Relaxed structures: InAlP2

A uniaxial stress strained InAlP2 along [001]. Positive strain is tensile. The atoms and the rest of the lattice relaxed, so that the only stress is the imposed one.

InAlP2 (P-4m2), -0.5% uniaxial strain along [001], relaxed in PBEsol (VASP):
{"group": "P-4m2", "cell": {"a": 4.015, "c": 5.636}, "sites": [["Al", "1a", 0, 0, 0], ["In", "1c", 0.5, 0.5, 0.5], ["P", "2g", 0, 0.5, 0.772]]}

InAlP2 (P-4m2), +0.5% uniaxial strain along [001], relaxed in PBEsol (VASP):
{"group": "P-4m2", "cell": {"a": 4.001, "c": 5.693}, "sites": [["Al", "1a", 0, 0, 0], ["In", "1c", 0.5, 0.5, 0.5], ["P", "2g", 0, 0.5, 0.7717]]}

InAlP2 (P-4m2), +1% uniaxial strain along [001], other dimensions held, relaxed in PBEsol (VASP):
{"group": "P-4m2", "cell": {"a": 4.008, "c": 5.721}, "sites": [["Al", "1a", 0, 0, 0], ["In", "1c", 0.5, 0.5, 0.5], ["P", "2g", 0, 0.5, 0.7715]]}
